Relaxed structures: Al2Cu

Films of Al2Cu with (100) faces were cut to different thicknesses. Each has the bulk's composition, and bare surfaces. The in-plane lattice was held at the bulk's, and all atoms relaxed.

Al2Cu (I4/mcm), relaxed in LDA (Quantum ESPRESSO):
{"group": "I4/mcm", "cell": {"a": 5.952, "c": 4.744}, "sites": [["Al", "8h", 0.1587, 0.3413, 0.5], ["Cu", "4a", 0, 0, 0.25]]}

The (100) surface of Al2Cu (I4/mcm), 5.9 Å film, relaxed in LDA (Quantum ESPRESSO):
12
Lattice="5.9558 0 0 0 4.7452 0 0 0 17.8759" pbc="T T F"
Al 0.972 0 6.567
Al 4.984 2.373 6.567
Cu 2.978 1.186 7.455
Cu 2.978 3.559 7.455
Al 4.968 0 8.392
Al 0.988 2.373 8.392
Al 1.99 0 9.484
Al 3.965 2.373 9.484
Cu 0 1.186 10.421
Cu 0 3.559 10.421
Al 3.95 0 11.309
Al 2.006 2.373 11.309

The (100) surface of Al2Cu (I4/mcm), 8.9 Å film, relaxed in LDA (Quantum ESPRESSO):
18
Lattice="5.9558 0 0 0 4.7452 0 0 0 20.8498" pbc="T T F"
Al 0.975 0 6.75
Al 4.981 2.373 6.75
Cu 2.978 1.186 7.517
Cu 2.978 3.559 7.517
Al 4.915 0 8.453
Al 1.041 2.373 8.453
Al 2.022 0 9.529
Al 3.933 2.373 9.529
Cu 0 1.186 10.425
Cu 0 3.559 10.425
Al 3.933 0 11.321
Al 2.022 2.373 11.321
Al 1.041 0 12.397
Al 4.915 2.373 12.397
Cu 2.978 1.186 13.333
Cu 2.978 3.559 13.333
Al 4.981 0 14.1
Al 0.975 2.373 14.1

The (100) surface of Al2Cu (I4/mcm), 11.9 Å film, relaxed in LDA (Quantum ESPRESSO):
24
Lattice="5.9558 0 0 0 4.7452 0 0 0 23.8237" pbc="T T F"
Al 0.955 0 6.634
Al 5.001 2.373 6.634
Cu 2.978 1.186 7.464
Cu 2.978 3.559 7.464
Al 4.96 0 8.436
Al 0.995 2.373 8.436
Al 2.018 0 9.466
Al 3.937 2.373 9.466
Cu 0 1.186 10.465
Cu 0 3.559 10.465
Al 3.921 0 11.332
Al 2.035 2.373 11.332
Al 0.943 0 12.492
Al 5.013 2.373 12.492
Cu 2.978 1.186 13.358
Cu 2.978 3.559 13.358
Al 4.996 0 14.358
Al 0.96 2.373 14.358
Al 1.982 0 15.388
Al 3.973 2.373 15.388
Cu 0 1.186 16.36
Cu 0 3.559 16.36
Al 3.933 0 17.19
Al 2.023 2.373 17.19
